Ni9ZnGa2 (P4/mmm)

The starting structure is a calculated one, made by putting other elements into a structure from the Materials Project or the Crystallography Open Database and relaxing it with the learned potential PET-OMat.

Structure relaxed by PBEsol in the program VASP. Also run on that structure: r2SCAN (VASP) and MS1 (VASP). Relaxed separately: the machine-learned potential PET-OMat-S.

Computing times, on virtual CPUs of a shared Intel Xeon server
Method | k-points | One run
PBEsol (VASP) | 10×10×3 | not given
r2SCAN (VASP) | 10×10×3 | not given
MS1 (VASP) | 10×10×3 | not given
PET-OMat-S | n/a | under 1 s on 1 CPU
PBEsol+DMFT (w2dynamics) | 10×10×4 | 14 min on 16 CPUs
One run is the wall time to compute the 12-atom cell from scratch, at fixed geometry with those k-points, plus any analysis of its bands, orbitals and charges, which differs between methods. DMFT's k-points and times are for primitive cells, which can have fewer atoms, and one run covers its bands and all the iterations of its loop.

MS1 is a meta-GGA “made simple”, with one fitted parameter. The density of states is a broadened average over interpolated bands, and can be 20% or more from the value at the Fermi level itself. The spins were started parallel, and another order may lie lower.

The crystal is tetragonal (P4/mmm). Its primitive cell in fractional coordinates:
a, b, c = 3.528, 3.528, 10.573 Å; α, β, γ = 90°, 90°, 90°
Ni 0 0 0
Ni 0 0.5 0.5
Ni 0.5 0 0.5
Ni 0 0 0.3336
Ni 0 0 0.6664
Ni 0 0.5 0.1667
Ni 0 0.5 0.8333
Ni 0.5 0 0.1667
Ni 0.5 0 0.8333
Zn 0.5 0.5 0
Ga 0.5 0.5 0.3326
Ga 0.5 0.5 0.6674

At 0 K, PET-OMat-S finds no imaginary vibration in a supercell of 48 atoms.

Formation energy (eV/atom): PBEsol gives −0.253, PET-OMat-S gives −0.224
Spin moment per atom (μB): PBEsol gives 0.23, r2SCAN gives 0.28, MS1 gives 0.29
Volume per atom (Å³): PBEsol gives 10.97, PET-OMat-S gives 11.40
Bulk modulus (GPa): PET-OMat-S gives 177
Density of states within 0.4 eV of E_F (states/eV per atom): PBEsol gives 1.10, r2SCAN gives 0.73, MS1 gives 0.58

It has no band gap in PBEsol, and the states at the Fermi level are mainly Ni d. Dynamical mean-field theory (PBEsol+DMFT in w2dynamics; U = 8.5 eV and J = 0.93 eV on Ni d) describes the paramagnet at 600 K. Such results depend on U and J. The paramagnet is a Fermi liquid. It has a mass enhancement of 1.8 and no large unscreened d moment.